Relaxed structures: Ti5CN4

One point defect at a time was put into Ti5CN4: N vacancy (site 1 of 2); N vacancy (site 2 of 2). The perfect cell has 40 atoms. Its lattice was held, and the atoms relaxed.

A neutral N vacancy (site 1 of 2) in Ti5CN4 (R-3m), 40-atom cell, relaxed in PBE (Quantum ESPRESSO):
{"group": "R3m", "cell": {"a": 6.033, "c": 36.916}, "sites": [["C", "3a", 0, 0, 0.9996], ["C", "9b", 0.1672, 0.3343, 0.3331], ["N", "3a", 0, 0, 0.2001], ["N", "3a", 0, 0, 0.4011], ["N", "3a", 0, 0, 0.8002], ["N", "9b", 0.0005, 0.5002, 0.4011], ["N", "9b", 0.0009, 0.5004, 0.599], ["N", "9b", 0.0021, 0.501, 0.2002], ["N", "9b", 0.1668, 0.3337, 0.1335], ["Ti", "3a", 0, 0, 0.1012], ["Ti", "3a", 0, 0, 0.3], ["Ti", "3a", 0, 0, 0.4996], ["Ti", "3a", 0, 0, 0.6989], ["Ti", "3a", 0, 0, 0.9001], ["Ti", "9b", 0.0021, 0.501, 0.5004], ["Ti", "9b", 0.0109, 0.5055, 0.8984], ["Ti", "9b", 0.1669, 0.3338, 0.4336], ["Ti", "9b", 0.1674, 0.3348, 0.0334], ["Ti", "9b", 0.1718, 0.3435, 0.634]]}

A neutral N vacancy (site 2 of 2) in Ti5CN4 (R-3m), 40-atom cell, relaxed in PBE (Quantum ESPRESSO):
{"group": "R3m", "cell": {"a": 6.033, "c": 36.916}, "sites": [["C", "3a", 0, 0, 0.5], ["C", "9b", 0.0005, 0.5002, 0.5], ["N", "3a", 0, 0, 0.0988], ["N", "3a", 0, 0, 0.3005], ["N", "3a", 0, 0, 0.901], ["N", "9b", 0, 0.5, 0.6999], ["N", "9b", 0.0018, 0.5009, 0.3005], ["N", "9b", 0.1669, 0.3338, 0.2344], ["N", "9b", 0.1675, 0.3349, 0.4319], ["Ti", "3a", 0, 0, 0.0003], ["Ti", "3a", 0, 0, 0.2], ["Ti", "3a", 0, 0, 0.3991], ["Ti", "3a", 0, 0, 0.6005], ["Ti", "3a", 0, 0, 0.8001], ["Ti", "9b", 0.0001, 0.5, 0.1997], ["Ti", "9b", 0.0015, 0.5007, 0.6009], ["Ti", "9b", 0.0106, 0.5053, 0.9989], ["Ti", "9b", 0.1672, 0.3343, 0.1333], ["Ti", "9b", 0.1721, 0.3442, 0.7338]]}
